Relaxed structures: HfCoNiSi3

Hydrostatic pressure was applied to HfCoNiSi3. The atoms and the lattice relaxed at each pressure.

HfCoNiSi3 (R3m), relaxed in r2SCAN-L (VASP):
{"group": "R3m", "cell": {"a": 3.877, "c": 20.081}, "sites": [["Co", "3a", 0, 0, 0.0042], ["Hf", "3a", 0, 0, 0.8771], ["Ni", "3a", 0, 0, 0.4891], ["Si", "3a", 0, 0, 0.1211], ["Si", "3a", 0, 0, 0.375], ["Si", "3a", 0, 0, 0.6336]]}

HfCoNiSi3 (R3m), at 2 GPa, relaxed in r2SCAN (our DFT code):
{"group": "R3m", "cell": {"a": 3.849, "c": 20.011}, "sites": [["Co", "3a", 0, 0, 0.9959], ["Hf", "3a", 0, 0, 0.1229], ["Ni", "3a", 0, 0, 0.5108], ["Si", "3a", 0, 0, 0.3658], ["Si", "3a", 0, 0, 0.6247], ["Si", "3a", 0, 0, 0.8798]]}

HfCoNiSi3 (R3m), at 2 GPa, relaxed in PBEsol (our DFT code):
{"group": "R3m", "cell": {"a": 3.842, "c": 19.929}, "sites": [["Co", "3a", 0, 0, 0.0041], ["Hf", "3a", 0, 0, 0.8772], ["Ni", "3a", 0, 0, 0.4898], ["Si", "3a", 0, 0, 0.1204], ["Si", "3a", 0, 0, 0.3751], ["Si", "3a", 0, 0, 0.6333]]}

HfCoNiSi3 (R3m), at 2 GPa, relaxed in r2SCAN-L (VASP):
{"group": "R3m", "cell": {"a": 3.861, "c": 20.003}, "sites": [["Co", "3a", 0, 0, 0.9958], ["Hf", "3a", 0, 0, 0.1229], ["Ni", "3a", 0, 0, 0.5108], ["Si", "3a", 0, 0, 0.3665], ["Si", "3a", 0, 0, 0.625], ["Si", "3a", 0, 0, 0.8791]]}

HfCoNiSi3 (R3m), at 2 GPa, relaxed in HSE06 (our DFT code):
{"group": "R3m", "cell": {"a": 3.84, "c": 20.018}, "sites": [["Co", "3a", 0, 0, 0.0041], ["Hf", "3a", 0, 0, 0.8771], ["Ni", "3a", 0, 0, 0.4894], ["Si", "3a", 0, 0, 0.1195], ["Si", "3a", 0, 0, 0.3762], ["Si", "3a", 0, 0, 0.6338]]}

HfCoNiSi3 (R3m), at 4 GPa, relaxed in r2SCAN (our DFT code):
{"group": "R3m", "cell": {"a": 3.835, "c": 19.938}, "sites": [["Co", "3a", 0, 0, 0.0041], ["Hf", "3a", 0, 0, 0.8771], ["Ni", "3a", 0, 0, 0.4893], ["Si", "3a", 0, 0, 0.12], ["Si", "3a", 0, 0, 0.3753], ["Si", "3a", 0, 0, 0.6341]]}

HfCoNiSi3 (R3m), at 4 GPa, relaxed in PBEsol (our DFT code):
{"group": "R3m", "cell": {"a": 3.828, "c": 19.86}, "sites": [["Co", "3a", 0, 0, 0.0041], ["Hf", "3a", 0, 0, 0.8773], ["Ni", "3a", 0, 0, 0.4899], ["Si", "3a", 0, 0, 0.1203], ["Si", "3a", 0, 0, 0.3752], ["Si", "3a", 0, 0, 0.6333]]}

HfCoNiSi3 (R3m), at 4 GPa, relaxed in r2SCAN-L (VASP):
{"group": "R3m", "cell": {"a": 3.846, "c": 19.93}, "sites": [["Co", "3a", 0, 0, 0.9958], ["Hf", "3a", 0, 0, 0.1228], ["Ni", "3a", 0, 0, 0.5107], ["Si", "3a", 0, 0, 0.3665], ["Si", "3a", 0, 0, 0.6249], ["Si", "3a", 0, 0, 0.8792]]}

HfCoNiSi3 (R3m), at 4 GPa, relaxed in HSE06 (our DFT code):
{"group": "R3m", "cell": {"a": 3.825, "c": 19.951}, "sites": [["Co", "3a", 0, 0, 0.9959], ["Hf", "3a", 0, 0, 0.1228], ["Ni", "3a", 0, 0, 0.5105], ["Si", "3a", 0, 0, 0.3663], ["Si", "3a", 0, 0, 0.6238], ["Si", "3a", 0, 0, 0.8806]]}

HfCoNiSi3 (R3m), at 6 GPa, relaxed in r2SCAN (our DFT code):
{"group": "R3m", "cell": {"a": 3.821, "c": 19.87}, "sites": [["Co", "3a", 0, 0, 0.9959], ["Hf", "3a", 0, 0, 0.1228], ["Ni", "3a", 0, 0, 0.5106], ["Si", "3a", 0, 0, 0.3659], ["Si", "3a", 0, 0, 0.6247], ["Si", "3a", 0, 0, 0.8801]]}

HfCoNiSi3 (R3m), at 6 GPa, relaxed in PBEsol (our DFT code):
{"group": "R3m", "cell": {"a": 3.814, "c": 19.794}, "sites": [["Co", "3a", 0, 0, 0.996], ["Hf", "3a", 0, 0, 0.1227], ["Ni", "3a", 0, 0, 0.51], ["Si", "3a", 0, 0, 0.3668], ["Si", "3a", 0, 0, 0.6248], ["Si", "3a", 0, 0, 0.8798]]}

HfCoNiSi3 (R3m), at 6 GPa, relaxed in r2SCAN-L (VASP):
{"group": "R3m", "cell": {"a": 3.831, "c": 19.861}, "sites": [["Co", "3a", 0, 0, 0.0042], ["Hf", "3a", 0, 0, 0.8773], ["Ni", "3a", 0, 0, 0.4894], ["Si", "3a", 0, 0, 0.1206], ["Si", "3a", 0, 0, 0.3751], ["Si", "3a", 0, 0, 0.6335]]}

HfCoNiSi3 (R3m), at 6 GPa, relaxed in HSE06 (our DFT code):
{"group": "R3m", "cell": {"a": 3.812, "c": 19.887}, "sites": [["Co", "3a", 0, 0, 0.004], ["Hf", "3a", 0, 0, 0.8772], ["Ni", "3a", 0, 0, 0.4896], ["Si", "3a", 0, 0, 0.1192], ["Si", "3a", 0, 0, 0.3762], ["Si", "3a", 0, 0, 0.6337]]}

HfCoNiSi3 (R3m), at 8 GPa, relaxed in r2SCAN (our DFT code):
{"group": "R3m", "cell": {"a": 3.808, "c": 19.805}, "sites": [["Co", "3a", 0, 0, 0.9959], ["Hf", "3a", 0, 0, 0.1227], ["Ni", "3a", 0, 0, 0.5105], ["Si", "3a", 0, 0, 0.366], ["Si", "3a", 0, 0, 0.6247], ["Si", "3a", 0, 0, 0.8802]]}

HfCoNiSi3 (R3m), at 8 GPa, relaxed in PBEsol (our DFT code):
{"group": "R3m", "cell": {"a": 3.801, "c": 19.73}, "sites": [["Co", "3a", 0, 0, 0.996], ["Hf", "3a", 0, 0, 0.1226], ["Ni", "3a", 0, 0, 0.51], ["Si", "3a", 0, 0, 0.3668], ["Si", "3a", 0, 0, 0.6248], ["Si", "3a", 0, 0, 0.8799]]}

HfCoNiSi3 (R3m), at 8 GPa, relaxed in r2SCAN-L (VASP):
{"group": "R3m", "cell": {"a": 3.818, "c": 19.795}, "sites": [["Co", "3a", 0, 0, 0.0041], ["Hf", "3a", 0, 0, 0.8773], ["Ni", "3a", 0, 0, 0.4895], ["Si", "3a", 0, 0, 0.1205], ["Si", "3a", 0, 0, 0.3751], ["Si", "3a", 0, 0, 0.6334]]}

HfCoNiSi3 (R3m), at 8 GPa, relaxed in HSE06 (our DFT code):
{"group": "R3m", "cell": {"a": 3.799, "c": 19.826}, "sites": [["Co", "3a", 0, 0, 0.004], ["Hf", "3a", 0, 0, 0.8773], ["Ni", "3a", 0, 0, 0.4897], ["Si", "3a", 0, 0, 0.1191], ["Si", "3a", 0, 0, 0.3762], ["Si", "3a", 0, 0, 0.6337]]}
